Computed properties of Pd2SnPbF12 (R-3m)

Pd2SnPbF12 was derived from PdPbF6 (R-3m) by replacing 50% of the Pb by Sn in an ordered pattern.

How was it computed?
VASP relaxed the cell in HSE06, with PBE PAW potentials (F, Pd, Sn_d, Pb_d), a 520 eV cutoff, Gaussian smearing of 0.02 eV, 25% exact exchange screened at 0.2 1/Å, and energies, forces and stresses corrected to twice the k-points along each axis by r2SCAN's change. That geometry also served for G0W0@HSE06 (VASP).

Computing times, on virtual CPUs of a shared AMD EPYC server
Method | k-points | One run
HSE06 (VASP) | 3×3×3 | 26 min on 16 CPUs
r2SCAN (VASP) | 5×5×5 | 4.5 min on 6 CPUs
mBJ (VASP) | 5×5×5 | 7.5 min on 2 CPUs
HLE17 (VASP) | 5×5×5 | 6.5 min on 4 CPUs
r2SCAN0 (VASP) | 3×3×3 | 13 min on 16 CPUs
G0W0@HSE06 (VASP) | 2×2×2 | 30 min on 16 CPUs
evGW0@r2SCAN (VASP) | 2×2×2 | 28 min on 16 CPUs
G0W0+BSE (VASP) | 4×4×4 | 20 min on 16 CPUs
One run is the wall time to compute the 16-atom cell from scratch, at fixed geometry with those k-points, plus any analysis of its bands, orbitals and charges, which differs between methods. Semilocal runs correct the energies, forces and stresses of HSE06 (VASP) for a coarse k-mesh, and a single run's time leaves them out. The time of a method with +BSE in its name includes its semilocal bands and screening, but not the run whose gap it borrows.

A machine-learned potential finds that this structure, once disturbed, distorts and gains at least 115 meV per atom. The G0W0@HSE06 gap is rough, as its basis and k-mesh aren't fully converged. Spin-orbit coupling is left out of the properties listed below, though the crystal holds Pb. The HSE06 k-mesh is coarse, which can put its gap about 0.05 eV off.

Where are the atoms?
The crystal is trigonal (R-3m). Its primitive cell in extended XYZ format, in Å:
16
Lattice="3.6567 -2.1112 4.6685 -3.6567 -2.1112 4.6685 0 -4.2224 -4.6685" pbc="T T T"
F 1.292 -4.968 -0.019
F -2.368 -2.855 2.39
F 2.368 -5.59 2.279
F -1.292 -3.476 4.688
F 0 -2.73 -0.019
F 0 -6.957 2.39
F 0 -1.488 2.279
F 0 -5.714 4.688
F -1.292 -4.968 -0.019
F 2.368 -2.855 2.39
F -2.368 -5.59 2.279
F 1.292 -3.476 4.688
Pd 0 -4.222 -1.2
Pd 0 -4.222 5.869
Sn 0 0 0
Pb 0 -4.222 2.334

What is known of its stability?
At 0 K, the machine-learned potential SevenNet-l3i5 finds it unstable against strain.

What does the calculation predict?
Property | HSE06 | G0W0@HSE06
Band gap (eV) | 2.92 | 4.74
Formation energy (eV/atom) | −1.726 | n/a
Volume per atom (Å³) | 13.52 | n/a

In HSE06 the gap is indirect; the conduction edge is mainly Pd d and F p. The self-consistent evGW0@r2SCAN in the program VASP gives a band gap of 4.54 eV. PBEsol in the program GPAW disagrees on the band gap, giving 0.95 eV. Local-orbital PBEsol in the program GPAW disagrees on the band gap, giving 1.15 eV. Excitons were added by the Bethe-Salpeter equation (G0W0+BSE, in VASP), on r2SCAN bands moved rigidly to the gap of G0W0@HSE06. A supercell's folded zone can make an indirect gap and its exciton count as direct. In tests, such excitons' binding energies lay 10 to 90% above those of published calculations. The ions are held still. In a polar crystal their screening weakens the real binding, at times severalfold if it is well under 1 eV. Too narrow a borrowed gap puts the excitons too low by as much, and an index too high. In G0W0+BSE, the lowest direct exciton's binding energy is 2.91 eV and the lowest bright exciton's energy is 4.42 eV. The binding energy counts from the smallest direct gap, and that exciton is dark or weak.